Crystal record: Sn2PtTeS4Se (P3m1)

This crystal was derived from Sn2PtS5Se (P3m1; itself made from SnS2 by substitution) by replacing 20% of the S by Te in an ordered pattern.

PBE+D3(BJ): plane-wave DFT (GPAW), gave the structure

Computing times, on virtual CPUs of a shared server
Method | k-points | One run
PBE+D3(BJ) (GPAW) | 10×10×2 | 2.6 min on 2 CPUs
One run is the wall time to compute the 9-atom cell from scratch, at fixed geometry with those k-points, plus any analysis of its bands, orbitals and charges, which differs between methods.

The density of states is a broadened average over interpolated bands, and can be 20% or more from the value at the Fermi level itself. The formation energy's elemental references include the S8 molecule.

Property | PBE+D3(BJ)
Formation energy (eV/atom) | −0.369
Volume per atom (Å³) | 22.39
Density of states within 0.4 eV of E_F (states/eV per atom) | 0.23

It has no band gap in PBE+D3(BJ).

Its PBE+D3(BJ) energy of mixing from Sn2PtS5Se and Sn2PtTe5Se in the P3m1 structure is +63 meV/atom.

The crystal is trigonal (P3m1). Its primitive cell in JSON:
{"lattice_angstrom": [[0.0, 3.2109, 1.8538], [0.0, -3.2109, 1.8538], [16.9233, 0.0, 0.0]], "species": ["Te", "S", "S", "S", "S", "Se", "Sn", "Sn", "Pt"], "fractional": [[0.3333, 0.6667, 0.1139], [0.6667, 0.3333, 0.2796], [0.3333, 0.6667, 0.4151], [0.6667, 0.3333, 0.5616], [0.3333, 0.6667, 0.735], [0.6667, 0.3333, 0.9014], [0.0, 0.0, 0.9976], [0.0, 0.0, 0.6481], [0.0, 0.0, 0.3476]]}